Be24HfMn (C2/m)

The starting structure is that of Be12Mn (I4/mmm), with half of the Mn replaced by Hf in one ordered arrangement.

PBE: plane-wave DFT (VASP), gave the structure
MACE-MPA-0: machine-learned potential, relaxed for itself

Computing times, on virtual CPUs of a shared server
Method | k-points | One run
PBE (VASP) | 6×6×6 | not given
SCAN (GPAW) | 6×6×6 | 29 min on 8 CPUs
MACE-MPA-0 | n/a | 1.1 s on 1 CPU
One run is the wall time to compute the 26-atom cell from scratch, at fixed geometry with those k-points, plus any analysis of its bands, orbitals and charges, which differs between methods.

The density of states is a broadened average over interpolated bands, and can be 20% or more from the value at the Fermi level itself. The formation energy's elemental references include antiferromagnetic fcc Mn. The spins were started parallel, and another order may lie lower.

The crystal is monoclinic, C2/m (No. 12), with a = 8.424 Å, b = 7.322 Å, c = 8.363 Å, β = 119.6°. Its sites are Be 4e (1/4, 1/4, 0), 8j (0.246, 0.245, 0.249), 4i (0.356, 0, 0.181), 4i (0.653, 0, 0.330), 4g (0, 0.355, 0), 4i (0.784, 0, 0.147), 4i (0.215, 0, 0.362), 8j (0.001, 0.216, 0.745), 4f (1/4, 1/4, 1/2), 4h (0, 0.346, 1/2); Mn 2c (0, 0, 1/2); Hf 2a (0, 0, 0).

Formation energy (eV/atom): PBE gives −0.090, MACE-MPA-0 gives −0.105
Bulk modulus (GPa): MACE-MPA-0 gives 127
Density of states within 0.4 eV of E_F (states/eV per atom): PBE gives 0.21

At 0 K, MACE-MPA-0 finds no imaginary vibration at the zone centre.